Relaxed structures: PtAl

The crystal structure of PtAl was changed from P213 to CsCl type or CuPt type. The composition was held, and the atoms and the lattice relaxed within each structure's symmetry.

PtAl (R-3m), relaxed in LDA (GPAW):
{"group": "R-3m", "cell": {"a": 2.879, "c": 12.026}, "sites": [["Al", "3a", 0, 0, 0], ["Pt", "3b", 0, 0, 0.5]]}
